Crystal record: Ta5MoN6 (P-6m2)

Ta5MoN6 was modelled from Nb5MoN6 (P-6m2; itself made from NbN by substitution) by replacing Nb by Ta.

The geometry is from r2SCAN (VASP, 520 eV cutoff) under symmetry constraints. Values from the machine-learned potential PET-OMat-S follow a separate relaxation.

Computing times, on virtual CPUs of a shared server
Method | k-points | One run
r2SCAN (VASP) | 13×13×2 | not given
r2SCAN (GPAW) | 13×13×2 | 6.4 min on 8 CPUs
SCAN (VASP) | 13×13×2 | not given
PET-OMat-S | n/a | under 1 s on 1 CPU
One run is the wall time to compute the 12-atom cell from scratch, at fixed geometry with those k-points, plus any analysis of its bands, orbitals and charges, which differs between methods.

The density of states is a broadened average over interpolated bands, and can be 20% or more from the value at the Fermi level itself.

Hexagonal, P-6m2 (No. 187), with a = 2.936 Å, c = 17.223 Å
N 2h (1/3, 2/3, 0.2481), 2h (1/3, 2/3, 0.0818), 2h (1/3, 2/3, 0.4159)
Ta 2i (2/3, 1/3, 0.1644), 2i (2/3, 1/3, 0.3322), 1f (2/3, 1/3, 1/2)
Mo 1e (2/3, 1/3, 0)

Property | Method and value
Formation energy (eV/atom) | r2SCAN gives −1.181, PET-OMat-S gives −1.051
Volume per atom (Å³) | r2SCAN gives 10.71, PET-OMat-S gives 10.83
Bulk modulus (GPa) | PET-OMat-S gives 343
Density of states within 0.4 eV of E_F (states/eV per atom) | r2SCAN gives 0.17

It has no band gap in r2SCAN, and the states at the Fermi level are mainly Mo d and Ta d.

At 0 K, PET-OMat-S finds no imaginary vibration in a supercell of 48 atoms.